Relaxed structures: In2Al2P3As

In In2Al2P3As, one Al atom in 8 was replaced by Fe or Cd. All runs used one cell of 32 atoms, in which the atoms and the lattice relaxed.

In2Al2P3As (Cmm2), relaxed in r2SCAN:
{"group": "Cmm2", "cell": {"a": 8.088, "b": 8.116, "c": 5.744}, "sites": [["Al", "4e", 0, 0.2451, 0.5037], ["As", "2b", 0, 0.5, 0.2735], ["In", "4d", 0.247, 0, 0.9958], ["P", "2a", 0, 0, 0.2717], ["P", "4c", 0.25, 0.25, 0.728]]}

In2Al2P3As (Cmm2), relaxed in PBEsol:
{"group": "Cmm2", "cell": {"a": 8.071, "b": 8.098, "c": 5.717}, "sites": [["Al", "4e", 0, 0.2447, 0.5039], ["As", "2b", 0, 0.5, 0.2734], ["In", "4d", 0.2471, 0, 0.9956], ["P", "2a", 0, 0, 0.2706], ["P", "4c", 0.25, 0.25, 0.7286]]}

In2Al2P3As (Cmm2), relaxed in r2SCAN+rVV10:
{"group": "Cmm2", "cell": {"a": 8.067, "b": 8.094, "c": 5.726}, "sites": [["Al", "4e", 0, 0.2451, 0.5037], ["As", "2b", 0, 0.5, 0.2735], ["In", "4d", 0.247, 0, 0.9958], ["P", "2a", 0, 0, 0.2716], ["P", "4c", 0.25, 0.25, 0.728]]}

In2Al2P3As (Cmm2), relaxed in r2SCANh:
{"group": "Cmm2", "cell": {"a": 8.074, "b": 8.101, "c": 5.732}, "sites": [["Al", "4e", 0, 0.2452, 0.5037], ["As", "2b", 0, 0.5, 0.2731], ["In", "4d", 0.247, 0, 0.9958], ["P", "2a", 0, 0, 0.2713], ["P", "4c", 0.25, 0.25, 0.7284]]}

Fe substituting for Al in In2Al2P3As (Cmm2), 1 in 8, spin-polarized, relaxed in r2SCAN:
32
Lattice="0.0036 8.0895 -5.7338 -0.0036 8.0895 5.7338 8.1103 0 5.7287" pbc="T T T"
Fe 1.961 8.09 -2.911
As 0.006 4.045 -1.567
P 0.012 8.09 -1.575
As 4.024 8.09 -1.613
As 0.006 12.134 -1.567
In 0.01 1.998 0.036
In 4.056 6.053 0.011
In 4.056 10.126 0.011
In 0.01 14.181 0.036
P 2.035 2.016 1.584
P 2.029 6.075 1.554
P 6.084 6.07 1.555
P 2.029 10.104 1.554
P 6.084 10.109 1.555
P 2.035 14.163 1.584
Al 6.046 4.046 2.842
Al 2.07 4.052 2.84
Al 1.986 8.09 2.847
Al 6.12 8.09 2.848
Al 2.07 12.127 2.84
Al 6.046 12.133 2.842
P 4.057 4.044 4.173
P 0.001 8.09 4.185
As 4.05 8.09 4.172
P 4.057 12.135 4.173
In 8.109 6.098 5.749
In 8.109 10.081 5.749
In 4.049 6.04 5.763
In 4.049 10.139 5.763
P 6.082 6.068 7.293
P 6.082 10.111 7.293
Al 6.121 8.09 8.581

Fe substituting for Al in In2Al2P3As (Cmm2), 1 in 8, spin-polarized, relaxed in PBEsol:
32
Lattice="0.0042 8.0552 -5.7027 -0.0042 8.0552 5.7027 8.0831 0 5.6967" pbc="T T T"
Fe 1.942 8.055 -2.904
As 0.008 4.028 -1.557
P 0.049 8.055 -1.59
As 3.968 8.055 -1.643
As 0.008 12.083 -1.557
In 0.022 1.99 0.048
In 4.044 6.041 0.005
In 4.044 10.069 0.005
In 0.022 14.121 0.048
P 2.023 6.049 1.538
P 6.066 6.047 1.542
P 2.023 10.062 1.538
P 6.066 10.064 1.542
P 2.031 1.973 1.602
P 2.031 14.138 1.602
Al 2.066 4.028 2.817
Al 6.022 4.028 2.825
Al 1.975 8.055 2.831
Al 6.112 8.055 2.838
Al 2.066 12.083 2.817
Al 6.022 12.082 2.825
P 4.042 4.024 4.156
P 0 8.055 4.172
As 4.038 8.055 4.151
P 4.042 12.086 4.156
In 4.025 6.013 5.741
In 8.081 6.083 5.712
In 8.081 10.027 5.712
In 4.025 10.097 5.741
P 6.061 6.044 7.25
P 6.061 10.066 7.25
Al 6.097 8.055 8.542

Fe substituting for Al in In2Al2P3As (Cmm2), 1 in 8, spin-polarized, relaxed in r2SCAN+rVV10:
32
Lattice="0.0037 8.0678 -5.7151 -0.0037 8.0678 5.7151 8.0883 0 5.7099" pbc="T T T"
Fe 1.955 8.068 -2.902
As 0.006 4.033 -1.561
P 0.013 8.068 -1.572
As 4.011 8.068 -1.611
As 0.006 12.102 -1.561
In 0.011 1.992 0.037
In 4.044 6.038 0.01
In 4.044 10.098 0.01
In 0.011 14.143 0.037
P 2.024 6.059 1.548
P 6.067 6.054 1.55
P 2.024 10.077 1.548
P 6.067 10.081 1.55
P 2.03 2.01 1.581
P 2.03 14.125 1.581
Al 2.064 4.042 2.831
Al 6.029 4.035 2.833
Al 1.98 8.068 2.837
Al 6.103 8.068 2.839
Al 2.064 12.094 2.831
Al 6.029 12.101 2.833
P 4.046 4.033 4.16
P 0.001 8.068 4.172
As 4.039 8.068 4.159
P 4.046 12.102 4.16
In 4.038 6.024 5.745
In 8.087 6.082 5.729
In 4.038 10.112 5.745
In 8.087 10.054 5.729
P 6.066 6.051 7.269
P 6.066 10.084 7.269
Al 6.105 8.068 8.554

Fe substituting for Al in In2Al2P3As (Cmm2), 1 in 8, spin-polarized, relaxed in r2SCANh:
32
Lattice="0.004 8.0804 -5.7223 -0.004 8.0804 5.7223 8.0979 0 5.7166" pbc="T T T"
Fe 1.962 8.08 -2.903
As 0.006 4.039 -1.561
P 0.002 8.08 -1.562
As 4.03 8.08 -1.598
As 0.006 12.121 -1.561
In 0.006 1.996 0.033
In 4.049 6.042 0.012
In 4.049 10.118 0.012
In 0.006 14.165 0.033
P 2.026 6.068 1.549
P 6.074 6.063 1.55
P 2.026 10.093 1.549
P 6.074 10.098 1.55
P 2.032 2.024 1.571
P 2.032 14.137 1.571
Al 6.037 4.041 2.836
Al 2.066 4.05 2.836
Al 1.983 8.08 2.841
Al 6.107 8.08 2.84
Al 2.066 12.11 2.836
Al 6.037 12.12 2.836
P 4.051 4.04 4.166
P 0.001 8.08 4.178
As 4.043 8.08 4.165
P 4.051 12.12 4.166
In 4.046 6.033 5.749
In 8.097 6.088 5.738
In 4.046 10.127 5.749
In 8.097 10.073 5.738
P 6.074 6.06 7.276
P 6.074 10.101 7.276
Al 6.113 8.08 8.561

Fe substituting for Al in In2Al2P3As (Cmm2), 1 in 8, spin-polarized, relaxed in HSE06:
32
Lattice="0.005 8.0957 -5.7297 -0.005 8.0957 5.7297 8.1119 0 5.7226" pbc="T T T"
Fe 1.963 8.096 -2.909
As 0.006 4.047 -1.563
As 4.042 8.096 -1.599
As 0.006 12.145 -1.563
In 0.005 2 0.034
In 4.056 6.052 0.012
In 4.056 10.139 0.012
In 0.005 14.191 0.034
P 2.03 6.081 1.55
P 6.085 6.074 1.55
P 2.03 10.111 1.55
P 6.085 10.117 1.55
P 2.037 2.033 1.57
P 2.037 14.158 1.57
Al 6.046 4.049 2.838
Al 2.071 4.061 2.839
Al 1.984 8.096 2.843
Al 6.117 8.096 2.842
Al 2.071 12.13 2.839
Al 6.046 12.142 2.838
P 4.059 4.048 4.172
P 0.001 8.096 4.185
As 4.049 8.096 4.17
P 8.109 8.096 4.163
P 4.059 12.143 4.172
In 8.11 6.098 5.745
In 8.11 10.093 5.745
In 4.054 6.044 5.755
In 4.054 10.147 5.755
P 6.084 6.071 7.284
P 6.084 10.12 7.284
Al 6.127 8.096 8.569

Cd substituting for Al in In2Al2P3As (Cmm2), 1 in 8, relaxed in r2SCAN:
32
Lattice="0.0074 8.129 -5.7603 -0.0074 8.129 5.7603 8.1495 0 5.7499" pbc="T T T"
Cd 1.965 8.129 -2.923
As 0.005 4.078 -1.59
As 0.005 12.18 -1.59
As 4.19 8.129 -1.531
In 4.095 6.07 0.021
In 4.095 10.188 0.021
P 2.047 2.172 1.493
P 2.04 6.131 1.546
P 2.04 10.127 1.546
P 2.047 14.086 1.493
P 6.127 6.095 1.572
P 6.127 10.163 1.572
Al 2.081 4.112 2.834
Al 2.081 12.146 2.834
Al 6.074 4.064 2.852
Al 1.994 8.129 2.858
Al 6.109 8.129 2.876
Al 6.074 12.194 2.852
P 4.082 4.056 4.175
P 0.026 8.129 4.218
As 4.041 8.129 4.205
P 4.082 12.202 4.175
P 8.015 8.129 4.266
In 8.148 2.031 5.773
In 4.079 6.048 5.777
In 8.127 6.118 5.785
In 8.127 10.14 5.785
In 4.079 10.21 5.777
In 8.148 14.227 5.773
P 6.102 6.092 7.336
P 6.102 10.166 7.336
Al 6.187 8.129 8.631

Cd substituting for Al in In2Al2P3As (Cmm2), 1 in 8, relaxed in PBEsol:
32
Lattice="0.0071 8.102 -5.737 -0.0071 8.102 5.737 8.1226 0 5.7269" pbc="T T T"
Cd 1.951 8.102 -2.914
As 0.006 4.067 -1.583
As 0.006 12.137 -1.583
As 4.157 8.102 -1.534
In 0.001 2.026 0.022
In 4.083 6.055 0.023
In 4.083 10.149 0.023
In 0.001 14.178 0.022
P 2.041 2.147 1.492
P 2.034 6.108 1.536
P 2.034 10.096 1.536
P 2.041 14.057 1.492
P 6.109 6.076 1.562
P 6.109 10.128 1.562
Al 2.078 4.094 2.821
Al 6.051 4.051 2.839
Al 1.984 8.102 2.845
Al 2.078 12.11 2.821
Al 6.051 12.153 2.839
Al 6.096 8.102 2.863
P 4.068 4.04 4.166
P 0.023 8.102 4.208
As 4.03 8.102 4.189
P 8.004 8.102 4.25
P 4.068 12.164 4.166
In 4.064 6.027 5.754
In 8.1 6.098 5.765
In 8.1 10.106 5.765
In 4.064 10.177 5.754
P 6.081 6.073 7.303
P 6.081 10.131 7.303
Al 6.166 8.102 8.596

Cd substituting for Al in In2Al2P3As (Cmm2), 1 in 8, relaxed in r2SCAN+rVV10:
32
Lattice="0.0075 8.1051 -5.7426 -0.0075 8.1051 5.7426 8.1252 0 5.732" pbc="T T T"
Cd 1.958 8.105 -2.915
As 0.006 4.066 -1.585
As 0.006 12.145 -1.585
As 4.174 8.105 -1.529
In 4.082 6.053 0.02
In 4.082 10.157 0.02
P 2.041 2.163 1.49
P 2.034 6.113 1.541
P 2.034 10.097 1.541
P 2.041 14.047 1.49
P 6.108 6.077 1.566
P 6.108 10.133 1.566
Al 2.075 4.1 2.827
Al 6.056 4.052 2.843
Al 1.988 8.105 2.849
Al 2.075 12.11 2.827
Al 6.056 12.158 2.843
Al 6.091 8.105 2.866
P 4.07 4.044 4.164
P 0.025 8.105 4.206
As 4.029 8.105 4.192
P 4.07 12.166 4.164
P 7.993 8.105 4.253
In 8.124 2.024 5.756
In 4.067 6.031 5.759
In 8.104 6.099 5.767
In 8.104 10.111 5.767
In 4.067 10.179 5.759
In 8.124 14.186 5.756
P 6.085 6.074 7.313
P 6.085 10.136 7.313
Al 6.168 8.105 8.603

Cd substituting for Al in In2Al2P3As (Cmm2), 1 in 8, relaxed in HSE06:
32
Lattice="0.0175 8.1407 -5.7382 -0.0175 8.1407 5.7382 8.1543 0 5.7136" pbc="T T T"
Cd 1.965 8.141 -2.913
As 0.012 4.084 -1.58
As 0.012 12.198 -1.58
As 4.217 8.141 -1.529
In 4.093 6.07 0.013
In 4.093 10.211 0.013
P 2.058 2.181 1.485
P 2.04 6.144 1.53
P 2.04 10.138 1.53
P 2.058 14.1 1.485
P 6.136 6.105 1.552
P 6.136 10.177 1.552
Al 2.079 4.127 2.818
Al 6.077 4.065 2.83
Al 1.992 8.141 2.843
Al 2.079 12.154 2.818
Al 6.077 12.217 2.83
Al 6.105 8.141 2.859
P 4.083 4.065 4.153
P 0.024 8.141 4.209
As 4.039 8.141 4.184
P 8.02 8.141 4.234
P 4.083 12.217 4.153
In 8.149 2.031 5.742
In 4.077 6.057 5.748
In 8.126 6.128 5.748
In 4.077 10.224 5.748
In 8.126 10.153 5.748
In 8.149 14.25 5.742
P 6.105 6.101 7.293
P 6.105 10.18 7.293
Al 6.192 8.141 8.583
